Relaxed structures: Ru3Al

Films of Ru3Al with (010) faces were cut to different thicknesses. Each has the bulk's composition, and bare surfaces. Indices refer to the conventional cell of the ordered crystal (Immm). On the cubic axes of the simpler crystal in which Al and Ru aren't told apart, (010) is of the type {110}. The in-plane lattice was held at the bulk's, and all atoms relaxed.

The (010) surface of Ru3Al (Immm), 4.3 Å film, relaxed in PBEsol (GPAW):
8
Lattice="8.559 0 0 0 2.8877 0 0 0 15.1608" pbc="T T F"
Al 0 0 6.069
Ru 2.14 1.444 6.572
Ru 6.419 1.444 6.572
Ru 4.279 0 6.933
Ru 0 1.444 8.228
Ru 2.139 0 8.589
Ru 6.42 0 8.589
Al 4.279 1.444 9.091

The (010) surface of Ru3Al (Immm), 6.5 Å film, relaxed in PBEsol (GPAW):
12
Lattice="8.559 0 0 0 2.8877 0 0 0 17.3215" pbc="T T F"
Al 0 0 6.387
Ru 2.091 1.444 6.543
Ru 6.468 1.444 6.543
Ru 4.279 0 6.685
Ru 2.228 0 8.661
Ru 6.33 0 8.661
Ru 0 1.444 8.661
Al 4.279 1.444 8.661
Ru 4.279 0 10.637
Ru 2.091 1.444 10.778
Ru 6.468 1.444 10.778
Al 0 0 10.935

The (010) surface of Ru3Al (Immm), 8.6 Å film, relaxed in PBEsol (GPAW):
16
Lattice="8.559 0 0 0 2.8877 0 0 0 19.4823" pbc="T T F"
Al 0 0 5.874
Ru 2.18 1.444 6.464
Ru 6.379 1.444 6.464
Ru 4.279 0 6.998
Ru 0 1.444 8.041
Ru 2.089 0 8.546
Ru 6.47 0 8.546
Al 4.279 1.444 9.178
Al 0 0 10.304
Ru 2.19 1.444 10.936
Ru 6.369 1.444 10.936
Ru 4.279 0 11.441
Ru 0 1.444 12.484
Ru 2.099 0 13.018
Ru 6.46 0 13.018
Al 4.279 1.444 13.608
